Relaxed structures: LaYNb2O8

In LaYNb2O8, one Nb atom in 4 (site 1 of 2) was replaced by Ti or Mo. All runs used one cell of 24 atoms, in which the atoms and the lattice relaxed.

Ti substituting for Nb (site 1 of 2) in LaYNb2O8 (C2), 1 in 4, spin-polarized, relaxed in PBEsol (VASP):
24
Lattice="-0.2499 -5.5814 -3.8565 -0.2499 5.5814 -3.8565 7.0877 0 0.0168" pbc="T T T"
O 6.341 2.279 -6.053
O -0.262 -0.323 -5.982
Y 1.391 1.462 -5.79
Nb 4.926 1.119 -5.74
O 3.089 -0.319 -5.548
O 3.52 2.284 -5.447
O 1.101 3.247 -4.264
O 4.63 -2.34 -4.249
O 1.569 -5.21 -4.022
O 5.174 0.4 -3.983
La -0.25 -1.479 -3.857
Nb -0.25 4.462 -3.857
Ti 3.294 -1.17 -3.848
La 3.294 4.151 -3.848
O 5.019 -5.21 -3.674
O 1.414 0.4 -3.714
O 1.958 -2.34 -3.447
O 5.487 3.247 -3.433
O 3.068 2.284 -2.249
O 3.499 -0.319 -2.148
Nb 1.662 1.119 -1.956
Y 5.197 1.462 -1.906
O 6.85 -0.323 -1.714
O 0.247 2.279 -1.643

Mo substituting for Nb (site 1 of 2) in LaYNb2O8 (C2), 1 in 4, spin-polarized, relaxed in PBEsol (VASP):
24
Lattice="-0.2441 -5.5856 -3.8877 -0.2441 5.5856 -3.8877 7.0545 0 0.0079" pbc="T T T"
O 6.33 2.287 -6.13
O -0.258 -0.324 -6.027
Nb 4.928 1.117 -5.818
Y 1.399 1.458 -5.824
O 3.101 -0.342 -5.617
O 3.524 2.278 -5.517
O 4.599 -2.327 -4.337
O 1.094 3.249 -4.3
O 1.576 -5.202 -4.045
O 5.101 0.387 -4.034
La -0.244 -1.463 -3.888
Mo 3.283 -1.113 -3.884
La 3.283 4.111 -3.884
Nb -0.244 4.474 -3.888
O 4.991 -5.202 -3.722
O 1.465 0.387 -3.734
O 5.472 3.249 -3.467
O 1.967 -2.327 -3.43
O 3.043 2.278 -2.25
O 3.465 -0.342 -2.15
Nb 1.638 1.117 -1.949
Y 5.168 1.458 -1.943
O 6.825 -0.324 -1.74
O 0.236 2.287 -1.637
